Relaxed structures: RuSi

The amount of Pb in RuSi was varied, by putting it in place of one Ru atom in cells of 32, 16 and 8 atoms. In each cell the atoms and the lattice relaxed.

Pb substituting for Ru in RuSi (Pm-3m), 6.25% Pb, relaxed in r2SCAN:
{"group": "Fm-3m", "cell": {"a": 11.818}, "sites": [["Pb", "4a", 0, 0, 0], ["Ru", "4b", 0, 0, 0.5], ["Ru", "8c", 0.25, 0.25, 0.25], ["Ru", "24d", 0, 0.25, 0.25], ["Ru", "24e", 0, 0, 0.2539], ["Si", "32f", 0.1222, 0.1222, 0.3778], ["Si", "32f", 0.1331, 0.1331, 0.1331]]}

Pb substituting for Ru in RuSi (Pm-3m), 6.25% Pb, relaxed in PBEsol:
{"group": "Fm-3m", "cell": {"a": 11.797}, "sites": [["Pb", "4a", 0, 0, 0], ["Ru", "4b", 0, 0, 0.5], ["Ru", "8c", 0.25, 0.25, 0.25], ["Ru", "24d", 0, 0.25, 0.25], ["Ru", "24e", 0, 0, 0.2537], ["Si", "32f", 0.1224, 0.1224, 0.3776], ["Si", "32f", 0.1328, 0.1328, 0.1328]]}

Pb substituting for Ru in RuSi (Pm-3m), 6.25% Pb, relaxed in r2SCAN+SOC:
{"group": "Fm-3m", "cell": {"a": 11.815}, "sites": [["Pb", "4a", 0, 0, 0], ["Ru", "4b", 0, 0, 0.5], ["Ru", "8c", 0.25, 0.25, 0.25], ["Ru", "24d", 0, 0.25, 0.25], ["Ru", "24e", 0, 0, 0.2538], ["Si", "32f", 0.1223, 0.1223, 0.3777], ["Si", "32f", 0.133, 0.133, 0.133]]}

Pb substituting for Ru in RuSi (Pm-3m), 6.25% Pb, relaxed in HSE06:
{"group": "Fm-3m", "cell": {"a": 11.767}, "sites": [["Pb", "4a", 0, 0, 0], ["Ru", "4b", 0, 0, 0.5], ["Ru", "8c", 0.25, 0.25, 0.25], ["Ru", "24d", 0, 0.25, 0.25], ["Ru", "24e", 0, 0, 0.2541], ["Si", "32f", 0.122, 0.122, 0.378], ["Si", "32f", 0.1331, 0.1331, 0.1331]]}

Pb substituting for Ru in RuSi (Pm-3m), 12.5% Pb, relaxed in r2SCAN:
{"group": "Pm-3m", "cell": {"a": 5.986}, "sites": [["Pb", "1a", 0, 0, 0], ["Ru", "1b", 0.5, 0.5, 0.5], ["Ru", "3c", 0, 0.5, 0.5], ["Ru", "3d", 0, 0, 0.5], ["Si", "8g", 0.2625, 0.2625, 0.2625]]}

Pb substituting for Ru in RuSi (Pm-3m), 12.5% Pb, relaxed in PBEsol:
{"group": "Pm-3m", "cell": {"a": 5.974}, "sites": [["Pb", "1a", 0, 0, 0], ["Ru", "1b", 0.5, 0.5, 0.5], ["Ru", "3c", 0, 0.5, 0.5], ["Ru", "3d", 0, 0, 0.5], ["Si", "8g", 0.2621, 0.2621, 0.2621]]}

Pb substituting for Ru in RuSi (Pm-3m), 12.5% Pb, relaxed in r2SCAN+SOC:
{"group": "Pm-3m", "cell": {"a": 5.984}, "sites": [["Pb", "1a", 0, 0, 0], ["Ru", "1b", 0.5, 0.5, 0.5], ["Ru", "3c", 0, 0.5, 0.5], ["Ru", "3d", 0, 0, 0.5], ["Si", "8g", 0.2623, 0.2623, 0.2623]]}

Pb substituting for Ru in RuSi (Pm-3m), 12.5% Pb, relaxed in HSE06:
{"group": "Pm-3m", "cell": {"a": 5.959}, "sites": [["Pb", "1a", 0, 0, 0], ["Ru", "1b", 0.5, 0.5, 0.5], ["Ru", "3c", 0, 0.5, 0.5], ["Ru", "3d", 0, 0, 0.5], ["Si", "8g", 0.2616, 0.2616, 0.2616]]}

Pb substituting for Ru in RuSi (Pm-3m), 25% Pb, relaxed in r2SCAN:
{"group": "R3m", "cell": {"a": 9.286, "c": 4.962}, "sites": [["Pb", "3a", 0, 0, 0.7574], ["Ru", "9b", 0.0486, 0.5243, 0.0649], ["Si", "3a", 0, 0, 0.2519], ["Si", "9b", 0.1813, 0.3625, 0.9199]]}

Pb substituting for Ru in RuSi (Pm-3m), 25% Pb, relaxed in PBEsol:
{"group": "R3m", "cell": {"a": 9.168, "c": 4.962}, "sites": [["Pb", "3a", 0, 0, 0.7574], ["Ru", "9b", 0.0447, 0.5223, 0.0676], ["Si", "3a", 0, 0, 0.2511], ["Si", "9b", 0.1794, 0.3588, 0.9174]]}

Pb substituting for Ru in RuSi (Pm-3m), 25% Pb, relaxed in r2SCAN+SOC:
{"group": "R3m", "cell": {"a": 9.286, "c": 4.956}, "sites": [["Pb", "3a", 0, 0, 0.7617], ["Ru", "9b", 0.0488, 0.5244, 0.0716], ["Si", "3a", 0, 0, 0.2559], ["Si", "9b", 0.1812, 0.3624, 0.9264]]}

Pb substituting for Ru in RuSi (Pm-3m), 25% Pb, relaxed in HSE06:
{"group": "R3m", "cell": {"a": 9.191, "c": 4.935}, "sites": [["Pb", "3a", 0, 0, 0.7597], ["Ru", "9b", 0.0469, 0.5234, 0.0732], ["Si", "3a", 0, 0, 0.2525], ["Si", "9b", 0.1801, 0.3602, 0.9266]]}
